Relaxed structures: Y2RhNi3Ga4

In Y2RhNi3Ga4, one Ga atom in 12 (site 1 of 3) was replaced by Hg or Pb. All runs used one cell of 30 atoms, in which the atoms and the lattice relaxed.

Y2RhNi3Ga4 (C222), relaxed in r2SCAN:
{"group": "C222", "cell": {"a": 5.762, "b": 5.763, "c": 9.838}, "sites": [["Ga", "2c", 0, 0.5, 0.5], ["Ga", "2d", 0, 0, 0.5], ["Ga", "4k", 0.25, 0.25, 0.8654], ["Ni", "2a", 0, 0, 0], ["Ni", "4k", 0.25, 0.25, 0.6289], ["Rh", "2b", 0, 0.5, 0], ["Y", "4k", 0.25, 0.25, 0.2524]]}

Y2RhNi3Ga4 (C222), relaxed in PBEsol:
{"group": "C222", "cell": {"a": 5.669, "b": 5.676, "c": 9.971}, "sites": [["Ga", "2c", 0, 0.5, 0.5], ["Ga", "2d", 0, 0, 0.5], ["Ga", "4k", 0.25, 0.25, 0.864], ["Ni", "2a", 0, 0, 0], ["Ni", "4k", 0.25, 0.25, 0.6312], ["Rh", "2b", 0, 0.5, 0], ["Y", "4k", 0.25, 0.25, 0.2536]]}

Hg substituting for Ga (site 1 of 3) in Y2RhNi3Ga4 (C222), 1 in 12, relaxed in r2SCAN:
{"group": "C222", "cell": {"a": 5.778, "b": 17.372, "c": 9.905}, "sites": [["Ga", "2d", 0, 0, 0.5], ["Ga", "4h", 0, 0.1718, 0.5], ["Ga", "4h", 0, 0.3313, 0.5], ["Ga", "4k", 0.25, 0.25, 0.129], ["Ga", "8l", 0.2484, 0.4179, 0.8655], ["Hg", "2c", 0, 0.5, 0.5], ["Ni", "2a", 0, 0, 0], ["Ni", "4g", 0, 0.3345, 0], ["Ni", "4k", 0.25, 0.25, 0.3646], ["Ni", "8l", 0.2328, 0.0896, 0.6321], ["Rh", "2b", 0, 0.5, 0], ["Rh", "4g", 0, 0.1649, 0], ["Y", "4k", 0.25, 0.25, 0.7515], ["Y", "8l", 0.2455, 0.0857, 0.2496]]}

Hg substituting for Ga (site 1 of 3) in Y2RhNi3Ga4 (C222), 1 in 12, relaxed in PBEsol:
{"group": "C222", "cell": {"a": 5.661, "b": 16.992, "c": 10.147}, "sites": [["Ga", "2d", 0, 0, 0.5], ["Ga", "4h", 0, 0.1697, 0.5], ["Ga", "4h", 0, 0.3328, 0.5], ["Ga", "4k", 0.25, 0.25, 0.1341], ["Ga", "8l", 0.249, 0.417, 0.8661], ["Hg", "2c", 0, 0.5, 0.5], ["Ni", "2a", 0, 0, 0], ["Ni", "4g", 0, 0.3331, 0], ["Ni", "4k", 0.25, 0.25, 0.3645], ["Ni", "8l", 0.2326, 0.0889, 0.6383], ["Rh", "2b", 0, 0.5, 0], ["Rh", "4g", 0, 0.1665, 0], ["Y", "4k", 0.25, 0.25, 0.7483], ["Y", "8l", 0.2475, 0.0847, 0.2502]]}

Pb substituting for Ga (site 1 of 3) in Y2RhNi3Ga4 (C222), 1 in 12, relaxed in r2SCAN:
{"group": "C222", "cell": {"a": 5.811, "b": 17.427, "c": 9.89}, "sites": [["Ga", "2d", 0, 0, 0.5], ["Ga", "4h", 0, 0.1714, 0.5], ["Ga", "4h", 0, 0.3286, 0.5], ["Ga", "4k", 0.25, 0.25, 0.1282], ["Ga", "8l", 0.2479, 0.4178, 0.8659], ["Ni", "2a", 0, 0, 0], ["Ni", "4g", 0, 0.3344, 0], ["Ni", "4k", 0.25, 0.25, 0.3637], ["Ni", "8l", 0.2334, 0.0901, 0.6318], ["Pb", "2c", 0, 0.5, 0.5], ["Rh", "2b", 0, 0.5, 0], ["Rh", "4g", 0, 0.1648, 0], ["Y", "4k", 0.25, 0.25, 0.7521], ["Y", "8l", 0.244, 0.0866, 0.2481]]}

Pb substituting for Ga (site 1 of 3) in Y2RhNi3Ga4 (C222), 1 in 12, relaxed in PBEsol:
{"group": "C222", "cell": {"a": 5.73, "b": 17.201, "c": 9.982}, "sites": [["Ga", "2d", 0, 0, 0.5], ["Ga", "4h", 0, 0.1714, 0.5], ["Ga", "4h", 0, 0.3285, 0.5], ["Ga", "4k", 0.25, 0.25, 0.1288], ["Ga", "8l", 0.2478, 0.418, 0.8641], ["Ni", "2a", 0, 0, 0], ["Ni", "4g", 0, 0.3347, 0], ["Ni", "4k", 0.25, 0.25, 0.3615], ["Ni", "8l", 0.2334, 0.0903, 0.6334], ["Pb", "2c", 0, 0.5, 0.5], ["Rh", "2b", 0, 0.5, 0], ["Rh", "4g", 0, 0.1642, 0], ["Y", "4k", 0.25, 0.25, 0.7525], ["Y", "8l", 0.2446, 0.0865, 0.2488]]}
